Relaxed structures: Zr3SiO

In Zr3SiO, every Zr atom was replaced by Sn or Hf. Each began in the structure of Zr3SiO, and the atoms and the lattice relaxed within its symmetry.

Zr3SiO (Cmcm), relaxed in PBEsol (VASP):
{"group": "Cmcm", "cell": {"a": 3.486, "b": 10.901, "c": 8.469}, "sites": [["O", "4a", 0, 0, 0], ["Si", "4c", 0, 0.2545, 0.25], ["Zr", "4c", 0, 0.0582, 0.75], ["Zr", "8f", 0, 0.3634, 0.5544]]}

Sn3SiO (Cmcm), unstable to distortion according to a learned potential, relaxed in PBEsol (VASP):
{"group": "Cmcm", "cell": {"a": 3.845, "b": 11.526, "c": 9.02}, "sites": [["O", "4a", 0, 0, 0], ["Si", "4c", 0, 0.2753, 0.25], ["Sn", "4c", 0, 0.0541, 0.75], ["Sn", "8f", 0, 0.3588, 0.5722]]}
